ScVB4 (Pmmm)

The starting structure is that of TiB2 (P6/mmm), with Ti replaced by equal parts of Sc and V in one ordered arrangement.

How was it computed?
PBE: plane-wave DFT (GPAW), gave the structure
MACE-MPA-0: machine-learned potential, relaxed for itself

Computing times, on virtual CPUs of a shared server
Method | k-points | One run
PBE (GPAW) | 12×11×7 | 2.1 min on 2 CPUs
MS2 (GPAW) | 12×11×7 | 1.8 min on 4 CPUs
MACE-MPA-0 | n/a | under 1 s on 1 CPU
One run is the wall time to compute the 6-atom cell from scratch, at fixed geometry with those k-points, plus any analysis of its bands, orbitals and charges, which differs between methods.

The density of states is a broadened average over interpolated bands, and can be 20% or more from the value at the Fermi level itself.

Where are the atoms?
The crystal is orthorhombic (Pmmm). Its primitive cell in JSON:
{"lattice_angstrom": [[3.0505, 0.0, 0.0], [0.0, 3.2772, 0.0], [0.0, 0.0, 5.2908]], "species": ["B", "B", "B", "B", "Sc", "V"], "fractional": [[0.5, 0.5, 0.1616], [0.0, 0.5, 0.3259], [0.0, 0.5, 0.6741], [0.5, 0.5, 0.8384], [0.5, 0.0, 0.5], [0.0, 0.0, 0.0]]}

What does the calculation predict?
Property | PBE | MACE-MPA-0
Formation energy (eV/atom) | −0.812 | −0.788
Volume per atom (Å³) | 8.82 | 8.80
Bulk modulus (GPa) | n/a | 228
Density of states at E_F (states/eV per atom) | 0.20 | n/a

It has no band gap in PBE, and the states at the Fermi level are mainly V d.

What is known of its stability?
At 0 K, MACE-MPA-0 finds no imaginary vibration in a supercell of 48 atoms.